Relaxed structures: NaTh3

In NaTh3, one Na atom in 8 was replaced by K, Y or Zr. All runs used one cell of 32 atoms, in which the atoms and the lattice relaxed.

NaTh3 (Pm-3m), relaxed in r2SCAN:
{"group": "Pm-3m", "cell": {"a": 5.024}, "sites": [["Na", "1a", 0, 0, 0], ["Th", "3c", 0, 0.5, 0.5]]}

NaTh3 (Pm-3m), relaxed in PBEsol:
{"group": "Pm-3m", "cell": {"a": 4.942}, "sites": [["Na", "1a", 0, 0, 0], ["Th", "3c", 0, 0.5, 0.5]]}

K substituting for Na in NaTh3 (Pm-3m), 1 in 8, relaxed in r2SCAN:
{"group": "Pm-3m", "cell": {"a": 10.083}, "sites": [["K", "1a", 0, 0, 0], ["Na", "1b", 0.5, 0.5, 0.5], ["Na", "3c", 0, 0.5, 0.5], ["Na", "3d", 0, 0, 0.5], ["Th", "12i", 0, 0.2542, 0.2542], ["Th", "12j", 0.2499, 0.2499, 0.5]]}

K substituting for Na in NaTh3 (Pm-3m), 1 in 8, relaxed in PBEsol:
{"group": "Pm-3m", "cell": {"a": 9.913}, "sites": [["K", "1a", 0, 0, 0], ["Na", "1b", 0.5, 0.5, 0.5], ["Na", "3c", 0, 0.5, 0.5], ["Na", "3d", 0, 0, 0.5], ["Th", "12i", 0, 0.2538, 0.2538], ["Th", "12j", 0.25, 0.25, 0.5]]}

Y substituting for Na in NaTh3 (Pm-3m), 1 in 8, relaxed in r2SCAN:
{"group": "Pm-3m", "cell": {"a": 10.064}, "sites": [["Na", "1b", 0.5, 0.5, 0.5], ["Na", "3c", 0, 0.5, 0.5], ["Na", "3d", 0, 0, 0.5], ["Th", "12i", 0, 0.2498, 0.2498], ["Th", "12j", 0.2508, 0.2508, 0.5], ["Y", "1a", 0, 0, 0]]}

Y substituting for Na in NaTh3 (Pm-3m), 1 in 8, relaxed in PBEsol:
{"group": "Pm-3m", "cell": {"a": 9.892}, "sites": [["Na", "1b", 0.5, 0.5, 0.5], ["Na", "3c", 0, 0.5, 0.5], ["Na", "3d", 0, 0, 0.5], ["Th", "12i", 0, 0.25, 0.25], ["Th", "12j", 0.2504, 0.2504, 0.5], ["Y", "1a", 0, 0, 0]]}

Zr substituting for Na in NaTh3 (Pm-3m), 1 in 8, relaxed in r2SCAN:
{"group": "Pm-3m", "cell": {"a": 10.034}, "sites": [["Na", "1b", 0.5, 0.5, 0.5], ["Na", "3c", 0, 0.5, 0.5], ["Na", "3d", 0, 0, 0.5], ["Th", "12i", 0, 0.2455, 0.2455], ["Th", "12j", 0.2514, 0.2514, 0.5], ["Zr", "1a", 0, 0, 0]]}

Zr substituting for Na in NaTh3 (Pm-3m), 1 in 8, relaxed in PBEsol:
{"group": "Pm-3m", "cell": {"a": 9.865}, "sites": [["Na", "1b", 0.5, 0.5, 0.5], ["Na", "3c", 0, 0.5, 0.5], ["Na", "3d", 0, 0, 0.5], ["Th", "12i", 0, 0.2461, 0.2461], ["Th", "12j", 0.2508, 0.2508, 0.5], ["Zr", "1a", 0, 0, 0]]}
